Relaxed structures: Li2GaAlTe4

One point defect at a time was put into Li2GaAlTe4: Al vacancy; Al-on-Ga antisite; Li-on-Ga antisite. The perfect cell has 32 atoms. Its lattice was held, and the atoms relaxed.

A neutral Al vacancy in Li2GaAlTe4 (I-4), 32-atom cell, spin-polarized, relaxed in PBE (GPAW):
31
Lattice="6.4105 -6.4105 0 6.4105 6.4105 0 -6.4105 0 11.9459" pbc="T T T"
Li 6.382 -0.096 0.035
Te 2.175 -1.091 1.295
Te 4.647 -4.782 1.519
Te 8.122 -1.74 1.507
Te 4.119 0.92 1.466
Al 9.582 -0.054 2.981
Li 6.426 -3.288 3.08
Li 1.758 -1.413 4.078
Te 7.813 1.443 4.264
Te 4.899 4.901 4.354
Te 4.714 -1.648 4.484
Te 1.634 1.334 4.477
Li 3.175 3.196 5.821
Ga 6.299 -0.081 5.884
Li 3.073 -3.439 5.954
Ga -0.133 0.141 5.953
Te 1.438 -1.607 7.342
Te 4.795 1.523 7.399
Te 1.439 4.749 7.414
Te -1.616 1.594 7.588
Al -0.051 -3.263 8.756
Li -3.315 -0.097 8.948
Li 3.139 -0.087 9.009
Al -0.037 3.205 8.977
Te 1.444 -4.787 10.302
Te -1.53 -1.719 10.283
Te 1.557 1.735 10.517
Te 4.748 -1.84 10.559
Ga -3.112 -3.144 11.848
Li 6.3 0.022 11.935
Ga -3.33 2.953 11.914

A neutral Al-on-Ga antisite in Li2GaAlTe4 (I-4), 32-atom cell, relaxed in PBE (GPAW):
{"group": "I-4", "cell": {"a": 9.066, "c": 23.892}, "sites": [["Al", "2a", 0, 0, 0], ["Al", "8g", 0.2496, 0.2501, 0.625], ["Ga", "2b", 0, 0, 0.5], ["Ga", "2c", 0, 0.5, 0.25], ["Ga", "2d", 0, 0.5, 0.75], ["Li", "4e", 0, 0, 0.2499], ["Li", "4f", 0, 0.5, 0.0002], ["Li", "8g", 0.2491, 0.7492, 0.1248], ["Te", "8g", 0.0079, 0.742, 0.8131], ["Te", "8g", 0.008, 0.2421, 0.563], ["Te", "8g", 0.0087, 0.7423, 0.3129], ["Te", "8g", 0.0093, 0.241, 0.0625]]}

A neutral Li-on-Ga antisite in Li2GaAlTe4 (I-4), 32-atom cell, spin-polarized, relaxed in PBE (GPAW):
{"group": "I-4", "cell": {"a": 9.066, "c": 23.892}, "sites": [["Al", "8g", 0.2413, 0.7481, 0.3749], ["Ga", "2b", 0, 0, 0.5], ["Ga", "2c", 0, 0.5, 0.25], ["Ga", "2d", 0, 0.5, 0.75], ["Li", "2a", 0, 0, 0], ["Li", "4e", 0, 0, 0.2448], ["Li", "4f", 0, 0.5, 0.001], ["Li", "8g", 0.2493, 0.25, 0.3747], ["Te", "8g", 0.004, 0.7477, 0.3098], ["Te", "8g", 0.0084, 0.2481, 0.0662], ["Te", "8g", 0.0087, 0.2414, 0.5631], ["Te", "8g", 0.012, 0.7393, 0.8144]]}
